Trigonal Ba3HfZrSnO9 from first principles

This crystal was built from Ba3HfSn2O9 (P-3m1) by replacing 50% of the Sn by Ti in an ordered pattern, then replacing Ti by Zr.

Structure relaxed by r2SCAN in our DFT code. Also run on that structure: the hybrid HSE06 (our DFT code). Relaxed separately: PBEsol (our DFT code).

Computing times, on virtual CPUs of a shared AMD EPYC server
Method | k-points | One run
r2SCAN (our DFT code) | 5×5×4 | 60 s on 1 CPU
PBEsol (our DFT code) | 5×5×4 | 37 s on 1 CPU
mBJ (VASP) | 5×5×4 | not given
TASK (VASP) | 5×5×4 | not given
HSE06 (our DFT code) | 3×3×2 | 55 s on 1 CPU
PBE0+SOC (our DFT code) | 3×3×2 | 2.4 min on 4 CPUs
One run is the wall time to compute the 15-atom cell from scratch, at fixed geometry with those k-points, plus any analysis of its bands, orbitals and charges, which differs between methods.

A static permittivity above about 25 can be sensitive to the pseudopotentials for Ba and Hf. Programs then differ by 10 to 40%, and two that agree can share an error.

The crystal is trigonal (P3m1). Its primitive cell in extended XYZ format, in Å:
15
Lattice="5.8965 0 0 -2.9483 5.1065 0 0 0 7.222" pbc="T T T"
O 2.948 0.013 0.012
O 4.411 2.547 0.012
O 1.485 2.547 0.012
O -1.48 4.259 4.808
O 4.417 0.854 2.403
O 0 1.695 4.808
O 2.948 3.398 2.403
O 1.48 4.259 4.808
O 1.48 0.854 2.403
Zr 0 3.404 6.026
Sn 2.948 1.702 1.21
Ba 0 0 0.007
Ba 0 3.404 2.4
Ba 2.948 1.702 4.814
Hf 0 0 3.596

Property | Method and value
Band gap (eV) | r2SCAN gives 4.65, HSE06 gives 5.68, PBEsol gives 4.11
Formation energy (eV/atom) | r2SCAN gives −3.255, PBEsol gives −3.056
Volume per atom (Å³) | r2SCAN gives 14.50, PBEsol gives 14.31
Mean static permittivity | r2SCAN gives 28.2, PBEsol gives 33.6

In r2SCAN the gap is indirect; the valence edge is mainly O p; the conduction edge is mainly Zr d and Hf d. Local-orbital BLYP in the program SIESTA disagrees on the volume per atom, giving 15.52 Å³.

At 0 K, r2SCAN finds no imaginary vibration at the zone centre.